Computed properties of PbTiCl6 (R3)

This crystal was built from PbTiI6 (R3; itself made from BiI3 by substitution) by replacing I by Cl.

PBE+D3(BJ): plane-wave DFT (VASP), gave the structure
PET-OMat-S+D3(BJ): machine-learned potential, relaxed for itself

Computing times, on virtual CPUs of a shared server
Method | k-points | One run
PBE+D3(BJ) (VASP) | 4×4×4 | 2.5 min on 1 CPU
PET-OMat-S+D3(BJ) | n/a | under 1 s on 1 CPU
One run is the wall time to compute the 8-atom cell from scratch, at fixed geometry with those k-points, plus any analysis of its bands, orbitals and charges, which differs between methods.

Spin-orbit coupling is left out of the properties listed below, though the crystal holds Pb. In PBE+D3(BJ), the valence edge lies off the points of symmetry and was only roughly located, which at times puts the hole mass 10% or more off.

Property | Method and value
Band gap (eV) | PBE+D3(BJ) gives 2.02
Formation energy (eV/atom) | PBE+D3(BJ) gives −1.496, PET-OMat-S+D3(BJ) gives −1.676
Volume per atom (Å³) | PBE+D3(BJ) gives 27.38, PET-OMat-S+D3(BJ) gives 27.64
Mean static permittivity | PBE+D3(BJ) gives 13.4
Bulk modulus (GPa) | PET-OMat-S+D3(BJ) gives 13
Harmonic-mean hole mass (m_e) | PBE+D3(BJ) gives 2.28
Mean electronic permittivity | PBE+D3(BJ) gives 4.49

In PBE+D3(BJ) the gap is direct; the valence edge is mainly Cl p; the conduction edge is mainly Ti d.

At 0 K, PBE+D3(BJ) finds no imaginary vibration at the zone centre.

data_PbTiCl6
_symmetry_space_group_name_H-M 'R3'
_symmetry_Int_Tables_number 146
_cell_length_a 6.791
_cell_length_b 6.791
_cell_length_c 16.457
_cell_angle_alpha 90
_cell_angle_beta 90
_cell_angle_gamma 120
loop_
_atom_site_label
_atom_site_fract_x
_atom_site_fract_y
_atom_site_fract_z
Ti1 0 0 0.6659
Cl1 0.3628 0.079 0.0806
Cl2 0.2957 0.3671 0.2475
Pb1 0 0 0.3499

Ti has 6 Cl at 2.34 to 2.38 Å; Pb has 6 Cl at 2.84 to 2.90 Å.